Relaxed structures: HfTi3Si8

In HfTi3Si8, every Ti atom was replaced by Zr or Ta. Each began in the structure of HfTi3Si8, and the atoms and the lattice relaxed within its symmetry.

HfTi3Si8 (Amm2), relaxed in optB88-vdW (SIESTA):
{"group": "Amm2", "cell": {"a": 7.239, "b": 3.609, "c": 14.024}, "sites": [["Hf", "2a", 0, 0, 0.1046], ["Si", "2a", 0, 0, 0.4403], ["Si", "2a", 0, 0, 0.755], ["Si", "2b", 0.5, 0, 0.4372], ["Si", "2b", 0.5, 0, 0.7501], ["Si", "4c", 0.253, 0, 0.2529], ["Si", "4c", 0.2576, 0, 0.5541], ["Ti", "2b", 0.5, 0, 0.1062], ["Ti", "4c", 0.2513, 0, 0.8963]]}

HfZr3Si8 (Amm2), relaxed in PBE (VASP):
{"group": "Amm2", "cell": {"a": 7.352, "b": 3.7, "c": 14.73}, "sites": [["Hf", "2a", 0, 0, 0.1053], ["Si", "2a", 0, 0, 0.4475], ["Si", "2a", 0, 0, 0.7488], ["Si", "2b", 0.5, 0, 0.4471], ["Si", "2b", 0.5, 0, 0.7495], ["Si", "4c", 0.2492, 0, 0.554], ["Si", "4c", 0.2493, 0, 0.2497], ["Zr", "2b", 0.5, 0, 0.1052], ["Zr", "4c", 0.2498, 0, 0.8946]]}

HfZr3Si8 (Amm2), relaxed in optB88-vdW (SIESTA):
{"group": "Amm2", "cell": {"a": 7.388, "b": 3.725, "c": 14.879}, "sites": [["Hf", "2a", 0, 0, 0.1062], ["Si", "2a", 0, 0, 0.4472], ["Si", "2a", 0, 0, 0.7484], ["Si", "2b", 0.5, 0, 0.447], ["Si", "2b", 0.5, 0, 0.7493], ["Si", "4c", 0.2488, 0, 0.5545], ["Si", "4c", 0.2492, 0, 0.2498], ["Zr", "2b", 0.5, 0, 0.1058], ["Zr", "4c", 0.2499, 0, 0.8938]]}

HfTa3Si8 (Amm2), relaxed in r2SCAN (VASP):
{"group": "Amm2", "cell": {"a": 7.16, "b": 3.569, "c": 14.278}, "sites": [["Hf", "2a", 0, 0, 0.1068], ["Si", "2a", 0, 0, 0.4439], ["Si", "2a", 0, 0, 0.7525], ["Si", "2b", 0.5, 0, 0.4403], ["Si", "2b", 0.5, 0, 0.7502], ["Si", "4c", 0.2505, 0, 0.2515], ["Si", "4c", 0.2566, 0, 0.5548], ["Ta", "2b", 0.5, 0, 0.1117], ["Ta", "4c", 0.2524, 0, 0.891]]}

HfTa3Si8 (Amm2), relaxed in optB88-vdW (SIESTA):
{"group": "Amm2", "cell": {"a": 7.218, "b": 3.614, "c": 14.497}, "sites": [["Hf", "2a", 0, 0, 0.8926], ["Si", "2a", 0, 0, 0.2481], ["Si", "2a", 0, 0, 0.5568], ["Si", "2b", 0.5, 0, 0.2498], ["Si", "2b", 0.5, 0, 0.5609], ["Si", "4c", 0.2502, 0, 0.7484], ["Si", "4c", 0.2573, 0, 0.4437], ["Ta", "2b", 0.5, 0, 0.8868], ["Ta", "4c", 0.2517, 0, 0.1103]]}

HfZr3Si8 (Amm2), held on the lattice of HfTi3Si8, relaxed in PBE (VASP):
{"group": "Amm2", "cell": {"a": 7.196, "b": 3.585, "c": 13.841}, "sites": [["Hf", "2a", 0, 0, 0.8971], ["Si", "2a", 0, 0, 0.2508], ["Si", "2a", 0, 0, 0.5556], ["Si", "2b", 0.5, 0, 0.2501], ["Si", "2b", 0.5, 0, 0.5564], ["Si", "4c", 0.2493, 0, 0.7505], ["Si", "4c", 0.2495, 0, 0.4428], ["Zr", "2b", 0.5, 0, 0.897], ["Zr", "4c", 0.2496, 0, 0.1032]]}

HfZr3Si8 (Amm2), held on the lattice of HfTi3Si8, relaxed in r2SCAN (VASP):
{"group": "Amm2", "cell": {"a": 7.166, "b": 3.565, "c": 13.826}, "sites": [["Hf", "2a", 0, 0, 0.8969], ["Si", "2a", 0, 0, 0.251], ["Si", "2a", 0, 0, 0.5544], ["Si", "2b", 0.5, 0, 0.2501], ["Si", "2b", 0.5, 0, 0.5552], ["Si", "4c", 0.249, 0, 0.7507], ["Si", "4c", 0.2492, 0, 0.4436], ["Zr", "2b", 0.5, 0, 0.8968], ["Zr", "4c", 0.2495, 0, 0.1034]]}

HfZr3Si8 (Amm2), held on the lattice of HfTi3Si8, relaxed in optB88-vdW (SIESTA):
{"group": "Amm2", "cell": {"a": 7.239, "b": 3.609, "c": 14.024}, "sites": [["Hf", "2a", 0, 0, 0.1037], ["Si", "2a", 0, 0, 0.4448], ["Si", "2a", 0, 0, 0.7489], ["Si", "2b", 0.5, 0, 0.4441], ["Si", "2b", 0.5, 0, 0.7498], ["Si", "4c", 0.2491, 0, 0.2495], ["Si", "4c", 0.2491, 0, 0.557], ["Zr", "2b", 0.5, 0, 0.1036], ["Zr", "4c", 0.2497, 0, 0.8961]]}
